Relaxed structures: Co2PtPd

Biaxial strain was applied to Co2PtPd in the (001) plane. Positive strain is tensile. Indices refer to the conventional cell of the ordered crystal (Pmmm). On the tetragonal axes of the simpler crystal in which Pd and Pt aren't told apart, (001) is of the type {100}. The atoms and the rest of the lattice relaxed, so that the only stress is the imposed one.

Co2PtPd (Pmmm), -1.5% biaxial strain in the (001) plane, spin-polarized, relaxed in PBEsol (VASP):
{"group": "Pmmm", "cell": {"a": 2.6, "b": 3.615, "c": 5.338}, "sites": [["Co", "2q", 0, 0, 0.2481], ["Pd", "1h", 0.5, 0.5, 0.5], ["Pt", "1f", 0.5, 0.5, 0]]}

Co2PtPd (Pmmm), -0.75% biaxial strain in the (001) plane, spin-polarized, relaxed in PBEsol (VASP):
{"group": "Pmmm", "cell": {"a": 2.619, "b": 3.643, "c": 5.309}, "sites": [["Co", "2q", 0, 0, 0.2479], ["Pd", "1h", 0.5, 0.5, 0.5], ["Pt", "1f", 0.5, 0.5, 0]]}

Co2PtPd (Pmmm), +0.75% biaxial strain in the (001) plane, spin-polarized, relaxed in PBEsol (VASP):
{"group": "Pmmm", "cell": {"a": 2.659, "b": 3.698, "c": 5.256}, "sites": [["Co", "2q", 0, 0, 0.2473], ["Pd", "1h", 0.5, 0.5, 0.5], ["Pt", "1f", 0.5, 0.5, 0]]}

Co2PtPd (Pmmm), +1.5% biaxial strain in the (001) plane, spin-polarized, relaxed in PBEsol (VASP):
{"group": "Pmmm", "cell": {"a": 2.679, "b": 3.726, "c": 5.234}, "sites": [["Co", "2q", 0, 0, 0.247], ["Pd", "1h", 0.5, 0.5, 0.5], ["Pt", "1f", 0.5, 0.5, 0]]}

Co2PtPd (Pmmm), +1.5% biaxial strain in the (001) plane, other dimensions held, spin-polarized, relaxed in PBEsol (VASP):
{"group": "Pmmm", "cell": {"a": 2.679, "b": 3.726, "c": 5.281}, "sites": [["Co", "2q", 0, 0, 0.2462], ["Pd", "1h", 0.5, 0.5, 0.5], ["Pt", "1f", 0.5, 0.5, 0]]}
